Hexagonal La2Cu2GeZn from first principles

La2Cu2GeZn was built from La2Cu2GeSn (P-6m2) by replacing Sn by Zn.

Method
The geometry is from r2SCAN (our DFT code, 500 eV cutoff) under symmetry constraints. Values from PBEsol (our DFT code) follow a separate relaxation.

Computing times, on virtual CPUs of a shared AMD EPYC server
Method | k-points | One run
r2SCAN (our DFT code) | 11×11×5 | 57 s on 1 CPU
PBEsol (our DFT code) | 11×11×5 | 33 s on 1 CPU
r2SCAN (our DFT code, second run) | 11×11×5 | 36 s on 1 CPU
HSE06 (our DFT code) | 9×9×4 | 60 s on 6 CPUs
HSEsol (our DFT code) | 9×9×4 | 58 s on 6 CPUs
One run is the wall time to compute the 6-atom cell from scratch, at fixed geometry with those k-points, plus any analysis of its bands, orbitals and charges, which differs between methods.

The plasma energy is the unscreened one, from the bands' slopes on the Fermi surface, which was sampled on a fine grid of its own, and not on the k-mesh. It is not the plasmon's energy, which is shifted by transitions between bands. Among metals that have been measured, Drude fits to optical data mostly come within 10% of such values for simple and noble metals. They are up to about 40% lower for transition metals and their compounds, and lower still for strongly correlated ones. The mean over directions is a root mean square. The product ρλ of resistivity and mean free path follows from the Fermi surface alone, which was sampled on a fine grid of its own, and not on the k-mesh. It assumes one mean free path λ for all electrons, and gives neither ρ nor λ by itself. The smaller it is, the less resistivity a thin film's or wire's surfaces add. As a guide to real films it is rough: among metals that have been measured, fits to resistivity against thickness match it for some, and are larger for most, at times tenfold. The mean over directions is a harmonic one.

Structure
data_La2Cu2GeZn
_symmetry_space_group_name_H-M 'P-6m2'
_symmetry_Int_Tables_number 187
_cell_length_a 4.286
_cell_length_b 4.286
_cell_length_c 8.378
_cell_angle_alpha 90
_cell_angle_beta 90
_cell_angle_gamma 120
loop_
_atom_site_label
_atom_site_fract_x
_atom_site_fract_y
_atom_site_fract_z
Cu1 0.3333 0.6667 0
Cu2 0.6667 0.3333 0.5
Ge1 0.6667 0.3333 0
Zn1 0.3333 0.6667 0.5
La1 0 0 0.2452

Properties
Formation energy (eV/atom): r2SCAN gives −0.475, PBEsol gives −0.419
Volume per atom (Å³): r2SCAN gives 22.21, PBEsol gives 21.31
Drude plasma energy (mean over directions), in eV: r2SCAN gives 3.09, PBEsol gives 3.08
Resistivity times mean free path, ρλ (mean over directions), in 10⁻¹⁶ Ω m²: r2SCAN gives 19.0, PBEsol gives 16.0

It has no band gap in r2SCAN. It has none in HSE06 or HSEsol either. PBEsol in the program GPAW has no result, as it didn't converge within the allowed steps.

Stability
At 0 K, PBEsol finds it unstable against strain.